Computed properties of Au2NiSn3 (R-3c)

Au2NiSn3 was derived from Au2CuSn3 (R-3c; itself made from AuSn by substitution) by replacing Cu by Ni.

The DFT code relaxed the cell in PBEsol, with the DFT code's soft PAW datasets, plane waves to 420 eV, Gaussian smearing of 0.1 eV. A copy was also relaxed with the machine-learned potential SevenNet-0.

Computing times, on virtual CPUs of a shared Intel Xeon (Granite Rapids) server
Method | k-points | One run
PBEsol | 5×5×5 | 77 s on 1 CPU
SevenNet-0 | n/a | under 1 s on 1 CPU
One run is the wall time to compute the 12-atom cell from scratch, at fixed geometry with those k-points, plus any analysis of its bands, orbitals and charges, which differs between methods.

The density of states is a broadened average over interpolated bands, and can be 20% or more from the value at the Fermi level itself. PBEsol: This metal's shear constants change too much with the k-mesh or smearing to give. The properties listed below are for a state with no moment on Ni.

The crystal is trigonal (R-3c). Its primitive cell in extended XYZ format, in Å:
12
Lattice="3.6226 2.0915 5.4071 -3.6226 2.0915 5.4071 0 -4.183 5.4071" pbc="T T T"
Ni 0 0 0
Ni 0 0 8.111
Sn -1.093 2.092 9.462
Sn 1.093 -2.092 6.759
Sn 2.358 -0.099 9.462
Sn 1.265 1.992 6.759
Sn -1.265 -1.992 9.462
Sn -2.358 0.099 6.759
Au 0 0 2.693
Au 0 0 5.417
Au 0 0 13.528
Au 0 0 10.804

Formation energy (eV/atom): PBEsol gives −0.204, SevenNet-0 gives −0.173
Volume per atom (Å³): PBEsol gives 20.48, SevenNet-0 gives 21.67
Bulk modulus (GPa): PBEsol gives 102, SevenNet-0 gives 81
Density of states within 0.4 eV of E_F (states/eV per atom): PBEsol gives 0.42
Highest phonon at Γ (cm⁻¹): PBEsol gives 199, SevenNet-0 gives 166

It has no band gap in PBEsol, and the states at the Fermi level are mainly Sn p and Ni d.

At 0 K, PBEsol finds no imaginary vibration at the zone centre.